Relaxed structures: Zn5S3Se2

Shear strain was applied to Zn5S3Se2 between [0001] and [1-100]. The strain is the decrease of the right angle between them, in hundredths of a radian. Indices refer to the conventional cell of the ordered crystal (R3m). Only the atoms relaxed in the strained cells.

Zn5S3Se2 (R3m), +1.5% shear strain between [0001] and [1-100], relaxed in PBEsol (VASP):
{"group": "Cm", "cell": {"a": 6.695, "b": 3.865, "c": 15.952, "beta": 97.18}, "sites": [["S", "2a", 0.0154, 0.5, 0.5472], ["S", "2a", 0.285, 0.5, 0.3535], ["S", "2a", 0.3178, 0, 0.9507], ["Se", "2a", 0.0515, 0, 0.1507], ["Se", "2a", 0.4167, 0.5, 0.7472], ["Zn", "2a", 0.2356, 0.5, 0.2073], ["Zn", "2a", 0.2676, 0, 0.8041], ["Zn", "2a", 0.3626, 0.5, 0.5931], ["Zn", "2a", 0.4661, 0, 0.3999], ["Zn", "2a", 0.4984, 0.5, 0.9965]]}

Zn5S3Se2 (R3m), +3% shear strain between [0001] and [1-100], relaxed in PBEsol (VASP):
{"group": "Cm", "cell": {"a": 6.696, "b": 3.865, "c": 15.92, "beta": 96.34}, "sites": [["S", "2a", 0.0152, 0.5, 0.5472], ["S", "2a", 0.2854, 0.5, 0.3535], ["S", "2a", 0.3187, 0, 0.9507], ["Se", "2a", 0.0527, 0, 0.1506], ["Se", "2a", 0.4177, 0.5, 0.7472], ["Zn", "2a", 0.2352, 0.5, 0.2072], ["Zn", "2a", 0.2672, 0, 0.8041], ["Zn", "2a", 0.3612, 0.5, 0.5931], ["Zn", "2a", 0.4652, 0, 0.3999], ["Zn", "2a", 0.498, 0.5, 0.9965]]}

Zn5S3Se2 (R3m), +4.5% shear strain between [0001] and [1-100], relaxed in PBEsol (VASP):
{"group": "Cm", "cell": {"a": 6.697, "b": 3.865, "c": 15.889, "beta": 95.49}, "sites": [["S", "2a", 0.015, 0.5, 0.5472], ["S", "2a", 0.2857, 0.5, 0.3535], ["S", "2a", 0.3197, 0, 0.9507], ["Se", "2a", 0.0539, 0, 0.1506], ["Se", "2a", 0.4188, 0.5, 0.7471], ["Zn", "2a", 0.2349, 0.5, 0.2072], ["Zn", "2a", 0.2669, 0, 0.8041], ["Zn", "2a", 0.3597, 0.5, 0.5931], ["Zn", "2a", 0.4643, 0, 0.3999], ["Zn", "2a", 0.4977, 0.5, 0.9965]]}
